Computed properties of Mg3CdHg2Se2Te4 (P1)

This crystal was modelled from Cd2HgSeTe2 (Cm; itself made from CdTe by substitution) by replacing 75% of the Cd by Mg in an ordered pattern.

Method
Structure relaxed by HSE06 in our DFT code. Also run on that structure: G0W0@HSE06 (VASP). Relaxed separately: r2SCAN (our DFT code).

Computing times, on virtual CPUs of a shared AMD EPYC server
Method | k-points | One run
HSE06 (our DFT code) | 2×2×2 | 1.7 min on 1 CPU
r2SCAN (our DFT code) | 4×4×4 | 2.3 min on 2 CPUs
r2SCAN+D3(BJ) (our DFT code) | 4×4×4 | 66 s on 2 CPUs
G0W0@HSE06 (VASP) | 2×1×2 | not given
evGW0@r2SCAN (VASP) | 2×1×2 | not given
One run is the wall time to compute the 12-atom cell from scratch, at fixed geometry with those k-points, plus any analysis of its bands, orbitals and charges, which differs between methods. Semilocal runs correct the energies, forces and stresses of HSE06 (our DFT code) for a coarse k-mesh, and a single run's time leaves them out.

The G0W0@HSE06 gap is rough, as its basis and k-mesh aren't fully converged. Spin-orbit coupling is left out of the properties listed below, though the crystal holds Hg and Te. The HSE06 k-mesh is coarse, which can put its gap about 0.05 eV off.

Properties
Property | HSE06 | G0W0@HSE06 | r2SCAN
Band gap (eV) | 1.64 | 1.96 | 1.28
Formation energy (eV/atom) | −0.785 | n/a | −0.769
Volume per atom (Å³) | 32.05 | n/a | 32.06
Harmonic-mean electron mass (m_e) | n/a | n/a | 0.133

In HSE06 the gap is nearly direct in this ordered cell. The self-consistent evGW0@r2SCAN in the program VASP gives a band gap of 1.89 eV. LDA in the program VASP disagrees on the band gap, giving 0.68 eV. Local-orbital LDA in the program CP2K has no result, as its relaxation didn't settle in 14 steps.

Stability
At 0 K, HSE06 finds no imaginary vibration at the zone centre, though PBEsol in our DFT code finds a vibration that is very soft or unstable.

Structure
The crystal is triclinic (P1). Its primitive cell in fractional coordinates:
a, b, c = 7.769, 7.769, 7.779 Å; α, β, γ = 80.65°, 119.9°, 109.08°
Se 0.5351 0.6321 0.3347
Se 0.04 0.1298 0.3401
Mg 0.1823 0.4845 0.3367
Mg 0.682 0.9868 0.3351
Mg 0.3152 0.0085 0.6466
Cd 0.8199 0.505 0.6507
Te 0.8828 0.621 0.0107
Te 0.3827 0.1219 0.0052
Te 0.207 0.6297 0.6572
Te 0.7004 0.1208 0.6589
Hg 0.0029 0.0042 0.0125
Hg 0.4996 0.5058 0.0115